NaGaSeTe (P4/mmm)

This crystal was derived from InGaSeTe (P4/mmm; itself made from InTe by substitution) by replacing In by Li, then replacing Li by Cu, then replacing Cu by Na.

We optimised the atoms and lattice with plane-wave PBE in GPAW, keeping the symmetry. For comparison we relaxed it with the machine-learned potential PET-OMAD-S.

Computing times, on virtual CPUs of a shared Intel Xeon (Granite Rapids) server
Method | k-points | One run
PBE (GPAW) | 9×9×6 | 71 s on 1 CPU
PET-OMAD-S | n/a | under 1 s on 1 CPU
One run is the wall time to compute the 4-atom cell from scratch, at fixed geometry with those k-points, plus any analysis of its bands, orbitals and charges, which differs between methods.

A machine-learned potential finds that this structure, once disturbed, distorts and gains at least 253 meV per atom. The density of states is a broadened average over interpolated bands, and can be 20% or more from the value at the Fermi level itself. The Fermi velocity is from interpolated bands, which at times puts it 10 to 20% too low.

Formation energy (eV/atom): PBE gives −0.353, PET-OMAD-S gives −0.328
Volume per atom (Å³): PBE gives 24.82, PET-OMAD-S gives 23.56
Density of states at E_F (states/eV per atom): PBE gives 0.71
Mean Fermi velocity (10⁵ m/s): PBE gives 2.9

It has no band gap in PBE, and the states at the Fermi level are mainly Te p and Se p.

At 0 K, PET-OMAD-S finds it unstable against strain.

The crystal is tetragonal (P4/mmm). Its primitive cell in JSON:
{"lattice_angstrom": [[4.162, 0.0, 0.0], [0.0, 4.162, 0.0], [0.0, 0.0, 5.731]], "species": ["Ga", "Se", "Na", "Te"], "fractional": [[0.5, 0.5, 0.5], [0.0, 0.0, 0.5], [0.0, 0.0, 0.0], [0.5, 0.5, 0.0]]}